Computed properties of HfZrZn2 (P4/mmm)

This crystal was built from HfZrAu2 (Pmmm) by replacing Au by Zn.

Our DFT code relaxed the cell in PBEsol, with our DFT code's soft PAW datasets, plane waves to 420 eV, Gaussian smearing of 0.1 eV. A copy was also relaxed with r2SCAN (our DFT code).

Computing times, on virtual CPUs of a shared AMD EPYC server
Method | k-points | One run
PBEsol (our DFT code) | 13×10×6 | 24 s on 1 CPU
r2SCAN (our DFT code) | 13×10×6 | 41 s on 1 CPU
SCAN+rVV10 (VASP) | 13×10×6 | not given
HSE06 (our DFT code) | 11×8×5 | 29 s on 4 CPUs
HISS (our DFT code) | 11×8×5 | 31 s on 4 CPUs
One run is the wall time to compute the 4-atom cell from scratch, at fixed geometry with those k-points, plus any analysis of its bands, orbitals and charges, which differs between methods.

The cell's proportions changed by 29% as it relaxed. The plasma energy is the unscreened one, from the bands' slopes on the Fermi surface, which was sampled on a fine grid of its own, and not on the k-mesh. It is not the plasmon's energy, which is shifted by transitions between bands. Among metals that have been measured, Drude fits to optical data mostly come within 10% of such values for simple and noble metals. They are up to about 40% lower for transition metals and their compounds, and lower still for strongly correlated ones. The mean over directions is a root mean square. Spin-orbit coupling can matter with Hf: in tests on metals with 5d elements, it lowered the plasma energy by 5% typically and 17% at most. The resistivity is only the part that phonons cause in a perfect, ordered crystal, by the Boltzmann equation with harmonic phonons and no thermal expansion. In tests, half of 74 compounds measured 1.1 to 2 times r2SCAN's value, or 1.2 to 2.1 times PBEsol's, in part from their defects. A quarter measured more, carbides often several times as much, and a few about a third less than was computed. Spin-orbit coupling is left out, and can matter with Hf: in tests with Ta, W, Re, Ir and Pt, leaving it out put the resistivity 4 to 36% low. The mean over directions is the inverse of the mean conductivity, and is near a polycrystal's value.

Tetragonal, P4/mmm (No. 123), with a = 3.273 Å, c = 6.556 Å
Zr 1b (0, 0, 1/2)
Hf 1a (0, 0, 0)
Zn 2h (1/2, 1/2, 0.244)

Formation energy (eV/atom): PBEsol gives −0.261, r2SCAN gives −0.283
Volume per atom (Å³): PBEsol gives 17.56, r2SCAN gives 17.99
Resistivity from phonons at 300 K (mean over directions), in μΩ cm: r2SCAN gives 23.4
Drude plasma energy (mean over directions), in eV: PBEsol gives 2.04, r2SCAN gives 2.24

It has no band gap in PBEsol, and the states at the Fermi level are mainly Zr d and Hf d. It has none in HSE06 or HISS either. With a finer grid through the Fermi surface, PBEsol gives a Drude plasma energy (mean over directions) of 1.96 eV.

At 0 K, PBEsol finds no imaginary vibration in a supercell of 128 atoms.